Crystal record: Ga5AlN2As4 (Cm)

The starting structure is that of GaAs (F-43m), with 1/6 of the Ga replaced by Al and 1/3 of the As replaced by N in one ordered arrangement.

Method
The geometry is from r2SCAN (VASP, 520 eV cutoff) under symmetry constraints. Values from PBEsol (Quantum ESPRESSO) and the machine-learned potential PET-OMAD-S follow a separate relaxation.

Computing times, on virtual CPUs of a shared Intel Xeon server
Method | k-points | One run
r2SCAN (VASP) | 9×4×9 | not given
PBEsol (Quantum ESPRESSO) | 9×4×9 | 4.2 min on 16 CPUs
SCAN (VASP) | 9×4×9 | not given
MS-B86bl (VASP) | 9×4×9 | not given
HSE06 (VASP) | 8×4×8 | not given
PET-OMAD-S | n/a | under 1 s on 1 CPU
One run is the wall time to compute the 12-atom cell from scratch, at fixed geometry with those k-points, plus any analysis of its bands, orbitals and charges, which differs between methods. HSE06 (VASP) takes its exact exchange from every second k-point along each axis.

The density of states is a broadened average over interpolated bands, and can be 20% or more from the value at the Fermi level itself.

Structure
Monoclinic, Cm (No. 8), with a = 15.976 Å, b = 3.746 Å, c = 7.578 Å, β = 103.5°
N 2a (0.2612, 0, 0.864), 2a (0.9090, 0, 0.723)
Al 2a (0.6590, 0, 0.338)
Ga 2a (0.9948, 0, 0.960), 2a (0.9796, 0, 0.538), 2a (0.6947, 0, 0.832), 2a (0.3420, 0, 0.700), 2a (0.3222, 0, 0.125)
As 2a (0.2540, 0, 0.386), 2a (0.9157, 0, 0.200), 2a (0.5760, 0, 0.561), 2a (0.5916, 0, 0.023)

Stability
At 0 K, PET-OMAD-S finds no imaginary vibration in a supercell of 24 atoms.

Properties
Property | r2SCAN | PBEsol | PET-OMAD-S
Formation energy (eV/atom) | −0.335 | −0.229 | −0.235
Volume per atom (Å³) | 18.37 | 18.26 | 18.26
Bulk modulus (GPa) | n/a | n/a | 83
Density of states within 0.4 eV of E_F (states/eV per atom) | 0.02 | 0.04 | n/a

It has no band gap in r2SCAN.